Crystal record: InGaS3 (P63/mmc)

The starting structure is that of InGaO3 (P6_3/mmc), with O replaced by S.

Method
PBE: plane-wave DFT (VASP), gave the structure
MACE-MPA-0: machine-learned potential, relaxed for itself

Computing times, on virtual CPUs of a shared server
Method | k-points | One run
PBE (VASP) | 9×9×2 | 4.1 min on 1 CPU
MACE-MPA-0 | n/a | under 1 s on 1 CPU
One run is the wall time to compute the 10-atom cell from scratch, at fixed geometry with those k-points, plus any analysis of its bands, orbitals and charges, which differs between methods.

A machine-learned potential finds that this structure, once disturbed, distorts and gains at least 130 meV per atom. The formation energy's elemental references include the S8 molecule.

Structure
The crystal is hexagonal (P63/mmc). Its primitive cell in extended XYZ format, in Å:
10
Lattice="4.0169 0 0 -2.0084 3.4787 0 0 0 15.6133" pbc="T T T"
S 0 2.319 6.443
S 2.008 1.16 14.249
S 2.008 1.16 9.171
S 0 2.319 1.364
S 0 0 3.903
S 0 0 11.71
Ga 2.008 1.16 11.71
Ga 0 2.319 3.903
In 0 0 7.807
In 0 0 0

In has 6 S at 2.69 Å; Ga has 5 S at 2.32 to 2.54 Å.

Properties
Formation energy (eV/atom): PBE gives −0.462, MACE-MPA-0 gives −0.506
Volume per atom (Å³): PBE gives 21.82, MACE-MPA-0 gives 21.51
Bulk modulus (GPa): MACE-MPA-0 gives 79

It has no band gap in PBE.

Experiment
A sample of this composition has been made, with a cell that fits P65 (Toksumakov et al., 2022).

Stability
At 0 K, MACE-MPA-0 finds it unstable, with imaginary vibration at the zone centre (down to 106i cm⁻¹).